Orthorhombic Ag2GaBSe4 from first principles

This crystal was derived from Ag2GaBSe4 (I-4) by rearranging the Ga and Ag atoms into a pattern of space group Ama2.

The geometry is from PBEsol (GPAW, 500 eV cutoff) under symmetry constraints. Values from the machine-learned potential SevenNet-0 follow a separate relaxation.

Computing times, on virtual CPUs of a shared Intel Xeon server
Method | k-points | One run
PBEsol (GPAW) | 4×4×4 | 3 min on 4 CPUs
r2SCAN (VASP) | 4×4×4 | not given
SevenNet-0 | n/a | under 1 s on 1 CPU
One run is the wall time to compute the 16-atom cell from scratch, at fixed geometry with those k-points, plus any analysis of its bands, orbitals and charges, which differs between methods.

Orthorhombic, Ama2 (No. 40), with a = 8.081 Å, b = 8.151 Å, c = 10.576 Å
B 4b (1/4, 0.277, 0.2463)
Ga 4a (0, 0, 0.5106)
Ag 4a (0, 0, 0.9952), 4b (3/4, 0.240, 0.2510)
Se 8c (0.039, 0.251, 0.1366), 4b (1/4, 0.471, 0.3560), 4b (1/4, 0.046, 0.3677)

Ga has 4 Se at 2.45 to 2.55 Å; Ag has 4 Se at 2.51 to 2.63 Å; B has 4 Se at 1.96 to 2.28 Å.

Property | PBEsol | SevenNet-0
Formation energy (eV/atom) | −0.171 | −0.221
Volume per atom (Å³) | 21.77 | 22.75

It has no band gap in PBEsol.

At 0 K, SevenNet-0 finds a vibration that is very soft or unstable. In PBEsol another ordering, of space group I-4, lies 64 meV/atom lower.